Relaxed structures: CuGe4

In CuGe4, a fraction x of the Ge atoms was replaced by Ga. Every composition used one cell of 15 atoms with 12 of these sites, and the atoms and the lattice relaxed.

CuGaGe3 (P3121), relaxed in PBEsol:
{"group": "P3_121", "cell": {"a": 6.091, "c": 8.013}, "sites": [["Cu", "3a", 0, 0.2997, "2/3"], ["Ga", "3b", 0, 0.6071, "1/6"], ["Ge", "3b", 0, 0.0938, "1/6"], ["Ge", "6c", 0.2399, 0.5013, 0.9395]]}

Cu3Ga8Ge4 (C2), relaxed in PBEsol:
{"group": "C2", "cell": {"a": 10.395, "b": 6.008, "c": 7.995, "beta": 90.09}, "sites": [["Cu", "2a", 0, 0.7052, 0], ["Cu", "4c", 0.1509, 0.1432, 0.3331], ["Ga", "4c", 0.0483, 0.0488, 0.8339], ["Ga", "4c", 0.116, 0.6233, 0.7331], ["Ga", "4c", 0.1268, 0.3679, 0.0729], ["Ga", "4c", 0.2492, 0.511, 0.3998], ["Ge", "2b", 0, 0.4014, 0.5], ["Ge", "2b", 0, 0.9162, 0.5], ["Ge", "4c", 0.2083, 0.7943, 0.1608]]}

Cu3Ga8Ge4 (C2), relaxed in r2SCAN+rVV10:
{"group": "C2", "cell": {"a": 10.395, "b": 5.99, "c": 8.039, "beta": 90.07}, "sites": [["Cu", "2a", 0, 0.2961, 0], ["Cu", "4c", 0.1517, 0.8563, 0.6674], ["Ga", "4c", 0.042, 0.9573, 0.1664], ["Ga", "4c", 0.1171, 0.3714, 0.2671], ["Ga", "4c", 0.1241, 0.6342, 0.9295], ["Ga", "4c", 0.2483, 0.9935, 0.3989], ["Ge", "2b", 0, 0.0698, 0.5], ["Ge", "2b", 0, 0.5759, 0.5], ["Ge", "4c", 0.217, 0.2164, 0.8375]]}

CuGa3Ge (P3121), relaxed in PBEsol:
{"group": "P3_121", "cell": {"a": 6.0, "c": 7.975}, "sites": [["Cu", "3a", 0, 0.2987, "2/3"], ["Ga", "3b", 0, 0.0937, "1/6"], ["Ga", "6c", 0.2371, 0.4949, 0.9313], ["Ge", "3b", 0, 0.5911, "1/6"]]}

CuGa4 (P3121), relaxed in PBEsol:
{"group": "P3_121", "cell": {"a": 5.955, "c": 8.021}, "sites": [["Cu", "3a", 0, 0.287, "2/3"], ["Ga", "3b", 0, 0.1141, "1/6"], ["Ga", "3b", 0, 0.599, "1/6"], ["Ga", "6c", 0.2444, 0.504, 0.9223]]}

CuGa4 (P3121), relaxed in r2SCAN+rVV10:
{"group": "P3_121", "cell": {"a": 5.962, "c": 8.006}, "sites": [["Cu", "3a", 0, 0.2887, "2/3"], ["Ga", "3b", 0, 0.1033, "1/6"], ["Ga", "3b", 0, 0.5885, "1/6"], ["Ga", "6c", 0.246, 0.5003, 0.9249]]}
